Computed properties of Ba4HfTiZr2O12 (I4/mmm)

This crystal was modelled from Ba2HfZrO6 (P4/mmm; itself made from BaZrO3 by substitution) by replacing 50% of the Hf by Ti in an ordered pattern.

Method
r2SCAN: meta-GGA DFT (VASP), gave the structure
HSE06: hybrid DFT (VASP), at the r2SCAN geometry
PBEsol: plane-wave DFT (VASP), relaxed for itself
MACE-MPA-0: machine-learned potential, relaxed for itself

Computing times, on virtual CPUs of a shared Intel Xeon server
Method | k-points | One run
r2SCAN (VASP) | 4×4×4 | not given
r2SCAN (GPAW) | 4×4×4 | 32 min on 8 CPUs
PBEsol (VASP) | 4×4×4 | not given
mBJ (VASP) | 4×4×4 | not given
HSE06 (VASP) | 2×2×2 | not given
MACE-MPA-0 | n/a | under 1 s on 1 CPU
One run is the wall time to compute the 20-atom cell from scratch, at fixed geometry with those k-points, plus any analysis of its bands, orbitals and charges, which differs between methods.

Structure
data_Ba4HfTiZr2O12
_symmetry_space_group_name_H-M 'I4/mmm'
_symmetry_Int_Tables_number 139
_cell_length_a 5.865
_cell_length_b 5.865
_cell_length_c 16.555
_cell_angle_alpha 90
_cell_angle_beta 90
_cell_angle_gamma 90
loop_
_atom_site_label
_atom_site_fract_x
_atom_site_fract_y
_atom_site_fract_z
O1 0 0 0.1191
O2 0 0 0.376
O3 0.2448 0.2448 0
O4 0.25 0.25 0.25
Zr1 0 0 0.2484
Ba1 0 0.5 0.122
Ti1 0 0 0
Hf1 0 0 0.5

Hf has 6 O at 2.05 to 2.12 Å; Zr has 6 O at 2.07 to 2.14 Å; Ti has 6 O at 1.97 to 2.03 Å.

Stability
At 0 K, MACE-MPA-0 finds it unstable, with imaginary vibration at the zone centre (down to 90i cm⁻¹).

Properties
Property | Method and value
Band gap (eV) | r2SCAN gives 2.87, HSE06 gives 3.90, PBEsol gives 2.44
Formation energy (eV/atom) | r2SCAN gives −3.620, PBEsol gives −3.400, MACE-MPA-0 gives −3.368
Volume per atom (Å³) | r2SCAN gives 14.24, PBEsol gives 14.00, MACE-MPA-0 gives 14.71
Bulk modulus (GPa) | MACE-MPA-0 gives 155

In r2SCAN the gap is nearly direct in this ordered cell; the valence edge is mainly O p; the conduction edge is mainly Ti d.